Triclinic ReWMo2P4As4 from first principles

ReWMo2P4As4 was built from WMoP2As2 (Cm; itself made from WP2 by substitution) by replacing 50% of the W by Re in an ordered pattern.

Structure relaxed by PBEsol in the program VASP. Also run on that structure: SCAN (VASP). Relaxed separately: the machine-learned potential MACE-MPA-0.

Computing times, on virtual CPUs of a shared server
Method | k-points | One run
PBEsol (VASP) | 5×6×6 | 21 min on 2 CPUs
SCAN (VASP) | 5×6×6 | 3.6 min on 8 CPUs
MACE-MPA-0 | n/a | under 1 s on 1 CPU
One run is the wall time to compute the 12-atom cell from scratch, at fixed geometry with those k-points, plus any analysis of its bands, orbitals and charges, which differs between methods.

The density of states is a broadened average over interpolated bands, and can be 20% or more from the value at the Fermi level itself. The formation energy's elemental references include orthorhombic P.

Property | PBEsol | MACE-MPA-0 | SCAN
Formation energy (eV/atom) | −0.320 | −0.251 | n/a
Volume per atom (Å³) | 15.53 | 15.69 | n/a
Bulk modulus (GPa) | n/a | 158 | n/a
Density of states within 0.4 eV of E_F (states/eV per atom) | 0.27 | n/a | 0.23

It has no band gap in PBEsol.

At 0 K, MACE-MPA-0 finds no imaginary vibration at the zone centre.

The crystal is triclinic (P1). Its primitive cell in POSCAR format:
ReWMo2P4As4
1.0
0.012 -1.5691 -5.7108
5.2016 3.1349 -0.0639
5.203 -3.1373 -0.0651
P As Mo Re W
4 4 2 1 1
Direct
0.1315 0.4679 0.4111
0.1283 0.9746 0.9021
0.5914 0.7472 0.9589
0.5907 0.2525 0.4499
0.8666 0.6504 0.7262
0.8661 0.159 0.2164
0.4015 0.2032 0.996
0.406 0.7009 0.504
0.8056 0.1906 0.7847
0.8119 0.6946 0.2915
0.2042 0.5663 0.9673
0.1962 0.0588 0.4579